Orthorhombic CuPtO3 from first principles

The starting structure is a calculated one from the Alexandria database (agm005799886).

Method
The geometry is from r2SCAN (VASP, 520 eV cutoff) under symmetry constraints. Values from PBEsol (VASP) and the machine-learned potential MACE-MPA-0 follow a separate relaxation.

Computing times, on virtual CPUs of a shared Intel Xeon server
Method | k-points | One run
r2SCAN (VASP) | 6×6×11 | 2.5 min on 8 CPUs
PBEsol (VASP) | 6×6×11 | 3.4 min on 1 CPU
r2SCAN-L (VASP) | 6×6×11 | 1.9 min on 4 CPUs
TPSS (VASP) | 6×6×11 | 5.3 min on 4 CPUs
MACE-MPA-0 | n/a | under 1 s on 1 CPU
One run is the wall time to compute the 10-atom cell from scratch, at fixed geometry with those k-points, plus any analysis of its bands, orbitals and charges, which differs between methods.

Optical values are for the mean permittivity over polarisations, from direct transitions, broadened by 0.1 eV or more, and lack excitons, local fields and phonons. They have a k-mesh of their own (8×8×16), which can leave them a few per cent off. Free electrons have Gaussian fillings of 0.2 eV here, and an assumed damping of 0.1 eV. In tests on known metals, the reflectance of orange or red light was typically 5 points off, but up to 30 in coloured ones such as copper and gold. In tests on known crystals, the index and extinction at 193 nm were typically 0.1 off, and at times 0.6.

Properties
Formation energy (eV/atom): r2SCAN gives −0.672, PBEsol gives −0.617, MACE-MPA-0 gives −0.662
Volume per atom (Å³): r2SCAN gives 10.86, PBEsol gives 10.73, MACE-MPA-0 gives 11.12
Reflectance at 589 nm (%): r2SCAN gives 33.9, PBEsol gives 37.6
Refractive index at 589 nm: r2SCAN gives 2.94, PBEsol gives 3.01
Extinction coefficient at 193 nm: r2SCAN gives 1.28, PBEsol gives 1.39
Bulk modulus (GPa): MACE-MPA-0 gives 141

It has no band gap in r2SCAN, and the states at the Fermi level are mainly Cu d and O p. In GPAW, PBEsol gives a formation energy of −0.565 eV/atom (while in VASP it gives −0.617 eV/atom). The hybrid HSE06 in the program VASP has no result, as it failed a test of convergence. PBEsol+DMFT in the program w2dynamics has no result, as it moved more charge than its fixed density allows.

Stability
At 0 K, MACE-MPA-0 finds no imaginary vibration in a supercell of 20 atoms.

Structure
data_CuPtO3
_symmetry_space_group_name_H-M 'Cmmm'
_symmetry_Int_Tables_number 65
_cell_length_a 7
_cell_length_b 9.894
_cell_length_c 3.136
_cell_angle_alpha 90
_cell_angle_beta 90
_cell_angle_gamma 90
loop_
_atom_site_label
_atom_site_fract_x
_atom_site_fract_y
_atom_site_fract_z
O1 0 0.1417 0.5
O2 0.303 0.1282 0
Cu1 0 0 0
Cu2 0 0.5 0
Pt1 0.25 0.25 0.5